Triclinic LaNiCu2 from first principles

The starting structure is a calculated one from the Alexandria database (agm003631218).

Structure relaxed by r2SCAN in our DFT code. Also run on that structure: the hybrid HSE06 (our DFT code). Relaxed separately: PBEsol (our DFT code) and the machine-learned potential MACE-MPA-0.

Computing times, on virtual CPUs of a shared AMD EPYC server
Method | k-points | One run
r2SCAN (our DFT code) | 10×9×7 | 86 s on 4 CPUs
r2SCAN (VASP) | 10×9×7 | not given
PBEsol (our DFT code) | 10×9×7 | 88 s on 2 CPUs
r2SCAN (our DFT code, second run) | 10×9×7 | 94 s on 2 CPUs
HSE06 (our DFT code) | 10×9×7 | 1.8 min on 16 CPUs
HSEsol (our DFT code) | 10×9×7 | 1.9 min on 16 CPUs
MACE-MPA-0 | n/a | under 1 s on 1 CPU
One run is the wall time to compute the 8-atom cell from scratch, at fixed geometry with those k-points, plus any analysis of its bands, orbitals and charges, which differs between methods.

The properties listed below are for a state with no moment on Ni. HSE06 tends to make a metal's bands too wide and its moments too large, so a GGA is often nearer to measurement. The density of states is a broadened average over interpolated bands, and can be 20% or more from the value at the Fermi level itself.

The crystal is triclinic, P-1 (No. 2), with a = 4.816 Å, b = 5.233 Å, c = 6.554 Å, α = 95.6°, β = 105.9°, γ = 117.2°. Its sites are Ni 2i (0.758, 0.006, 0.510); Cu 2i (0.271, 0.250, 0.852), 2i (0.398, 0.023, 0.162); La 2i (0.126, 0.420, 0.275).

At 0 K, PBEsol finds no imaginary vibration at the zone centre.

Formation energy (eV/atom): r2SCAN gives −0.190, PBEsol gives −0.196, MACE-MPA-0 gives −0.222
Volume per atom (Å³): r2SCAN gives 17.04, PBEsol gives 16.54, MACE-MPA-0 gives 17.60
Bulk modulus (GPa): PBEsol gives 98, MACE-MPA-0 gives 73
Density of states at E_F (states/eV per atom): r2SCAN gives 0.53, HSE06 gives 0.39, PBEsol gives 0.57
Shear modulus (GPa): PBEsol gives 29, MACE-MPA-0 gives 21
Debye temperature from elasticity (K): PBEsol gives 250, MACE-MPA-0 gives 214
Highest phonon at Γ (cm⁻¹): PBEsol gives 268, MACE-MPA-0 gives 185

It has no band gap in r2SCAN. It has none in HSE06 or HSEsol either.